Crystal record: LaTeF (P63/mmc)

This crystal was built from LaSeF (P63/mmc) by replacing Se by Te.

Method
r2SCAN: meta-GGA DFT (our DFT code), gave the structure
HSE06: hybrid DFT (our DFT code), at the r2SCAN geometry
PBEsol: plane-wave DFT (our DFT code), relaxed for itself

Computing times, on virtual CPUs of a shared AMD EPYC server
Method | k-points | One run
r2SCAN (our DFT code) | 7×7×3 | 14 s on 1 CPU
PBEsol (our DFT code) | 7×7×3 | 9.8 s on 1 CPU
TASK (VASP) | 7×7×3 | not given
HSE06 (our DFT code) | 4×4×2 | 35 s on 1 CPU
HISS+SOC (our DFT code) | 4×4×2 | 2.2 min on 2 CPUs
One run is the wall time to compute the 6-atom cell from scratch, at fixed geometry with those k-points, plus any analysis of its bands, orbitals and charges, which differs between methods.

Spin-orbit coupling is left out of the properties listed below, though the crystal holds Te. For the thermal conductivity, force constants were fitted to randomly displaced supercells, with k-meshes of their own, for the phonons' Boltzmann equation with three-phonon, four-phonon and isotope scattering. The crystal is perfect, ordered and at its 0 K volume, and conduction and scattering by electrons are left out. With r2SCAN or PBEsol, half of about 90 measured crystals came within a fifth and nine in ten within a factor of 2, not counting the softest and most anharmonic, for which no value is given. A learned potential lacks long-range dipole forces, and is typically 10 to 25% from DFT.

Structure
The crystal is hexagonal (P63/mmc). Its primitive cell in POSCAR format:
LaTeF
1.0
4.311 0 0
-2.1555 3.7335 0
0 0 9.074
F Te La
2 2 2
Direct
0.3333 0.6667 0.75
0.6667 0.3333 0.25
0 0 0
0 0 0.5
0.3333 0.6667 0.25
0.6667 0.3333 0.75

Properties
Method | Band gap (eV) | Formation energy (eV/atom) | Volume per atom (Å³) | Mean lattice thermal conductivity at 300 K (W/(m K))
r2SCAN | 1.27 | −3.064 | 24.34 | 4.78
HSE06 | 1.66 | n/a | n/a | n/a
PBEsol | 0.75 | −2.747 | 23.36 | n/a

In r2SCAN the gap is direct; the valence edge is mainly Te p; the conduction edge is mainly La d and La f. rSCAN in the program GPAW has no result, as it didn't converge within the allowed steps.

Stability
At 0 K, r2SCAN finds no imaginary vibration at the zone centre, though the machine-learned potential PET-MAD-S 1.6 finds a vibration that is very soft or unstable.